Hf2TiTaN4 (P2/m)

Hf2TiTaN4 was built from Hf2TiVN4 (P2/m; itself made from TiN by substitution) by replacing V by Ta.

How was it computed?
The geometry is from PBE (VASP, 520 eV cutoff) under symmetry constraints. Values from the machine-learned potential MACE-MPA-0 follow a separate relaxation.

Computing times, on virtual CPUs of a shared server
Method | k-points | One run
PBE (VASP) | 7×11×7 | 2.4 min on 2 CPUs
SCAN (VASP) | 7×11×7 | 3.2 min on 4 CPUs
MACE-MPA-0 | n/a | under 1 s on 1 CPU
One run is the wall time to compute the 8-atom cell from scratch, at fixed geometry with those k-points, plus any analysis of its bands, orbitals and charges, which differs between methods.

The density of states is a broadened average over interpolated bands, and can be 20% or more from the value at the Fermi level itself.

What does the calculation predict?
Formation energy (eV/atom): PBE gives −1.536, MACE-MPA-0 gives −1.591
Volume per atom (Å³): PBE gives 10.95, MACE-MPA-0 gives 10.94
Bulk modulus (GPa): MACE-MPA-0 gives 282
Density of states at E_F (states/eV per atom): PBE gives 0.39

It has no band gap in PBE, and the states at the Fermi level are mainly Ti d, Ta d and Hf d.

What is known of its stability?
At 0 K, MACE-MPA-0 finds no imaginary vibration in a supercell of 64 atoms.

Where are the atoms?
The crystal is monoclinic, P2/m (No. 10), with a = 5.406 Å, b = 3.151 Å, c = 5.457 Å, β = 109.5°. Its sites are N 2m (0.746, 0, 0.252), 2n (0.255, 1/2, 0.254); Ti 1g (1/2, 0, 1/2); Ta 1e (1/2, 1/2, 0); Hf 1a (0, 0, 0), 1f (0, 1/2, 1/2).